Crystal record: CdCrTe2 (Cm)

CdCrTe2 was modelled from CdMnTe2 (R3m; itself made from CdTe by substitution) by replacing Mn by Cr.

We optimised the atoms and lattice with plane-wave PBEsol in VASP, keeping the symmetry.

Computing times, on virtual CPUs of a shared server
Method | k-points | One run
PBEsol (VASP) | 8×5×5 | 3.2 min on 16 CPUs
One run is the wall time to compute the 8-atom cell from scratch, at fixed geometry with those k-points, plus any analysis of its bands, orbitals and charges, which differs between methods.

The density of states is a broadened average over interpolated bands, and can be 20% or more from the value at the Fermi level itself. Bulk CdCrTe2 was computed with one antiparallel order, which can lower its symmetry. At its relaxed geometry under PBEsol, the parallel order ends about 115 meV per magnetic atom lower, so the moment, gap and stability given are not the ground state's.

Property | PBEsol
Formation energy (eV/atom) | 0.032
Volume per atom (Å³) | 31.19
Density of states within 0.4 eV of E_F (states/eV per atom) | 0.56

It has no band gap in PBEsol, and the states at the Fermi level are mainly Cr d. Local-orbital PBE in the program CP2K disagrees on the formation energy, giving −0.246 eV/atom.

The machine-learned potential PET-OMat-S relaxes the crystal into a higher symmetry, or very nearly so. In PBEsol it is unstable against its elements.

The crystal is monoclinic, Cm (No. 8), with a = 7.981 Å, b = 4.392 Å, c = 7.641 Å, β = 111.3°. Its sites are Cr 2a (0.996, 0, 0.987); Cd 2a (0.497, 0, 0.505); Te 2a (0.121, 0, 0.359), 2a (0.636, 0, 0.900).